LiBaGaF6 (P312)

This crystal was modelled from LiBaGaF6 (P-31c; itself made from LiCaAlF6 by substitution) by rearranging the Li and Ga atoms into a pattern of space group P312.

Method
We optimised the atoms and lattice with plane-wave PBE in VASP, keeping the symmetry. We then ran the hybrid PBE0@PBE (GPAW) on the result. For comparison we relaxed it with the machine-learned potential PET-MAD-S 1.6.

Computing times, on virtual CPUs of a shared server
Method | k-points | One run
PBE (VASP) | 6×6×5 | not given
r2SCAN+D3(BJ) (GPAW) | 6×6×5 | 4 min on 2 CPUs
PBE0@PBE (GPAW) | 3×3×3 | 67 s on 2 CPUs
PET-MAD-S 1.6 | n/a | under 1 s on 1 CPU
One run is the wall time to compute the 9-atom cell from scratch, at fixed geometry with those k-points, plus any analysis of its bands, orbitals and charges, which differs between methods.

Properties
Band gap (eV): PBE gives 6.14, PBE0@PBE gives 9.13
Formation energy (eV/atom): PBE gives −3.160, PET-MAD-S 1.6 gives −3.461
Volume per atom (Å³): PBE gives 15.26, PET-MAD-S 1.6 gives 14.53
Bulk modulus (GPa): PBE gives 50, PET-MAD-S 1.6 gives 54
Shear modulus (GPa): PBE gives 22, PET-MAD-S 1.6 gives 22
Highest TO phonon at Γ (cm⁻¹): PBE gives 503, PET-MAD-S 1.6 gives 543

In PBE the gap is indirect; the valence edge is mainly F p.

Stability
At 0 K, PBE finds no imaginary vibration at the zone centre, though PET-MAD-S 1.6 finds it unstable, with imaginary vibration in a supercell of 72 atoms (down to 41i cm⁻¹).

Structure
data_LiBaGaF6
_symmetry_space_group_name_H-M 'P312'
_symmetry_Int_Tables_number 149
_cell_length_a 5.325
_cell_length_b 5.325
_cell_length_c 5.591
_cell_angle_alpha 90
_cell_angle_beta 90
_cell_angle_gamma 120
loop_
_atom_site_label
_atom_site_fract_x
_atom_site_fract_y
_atom_site_fract_z
Li1 0.3333 0.6667 0.5
Ga1 0.6667 0.3333 0.5
F1 0.3906 0.0189 0.3015
Ba1 0 0 0

Ba has 6 F at 2.64 Å; Li has 6 F at 2.07 Å; Ga has 6 F at 1.93 Å.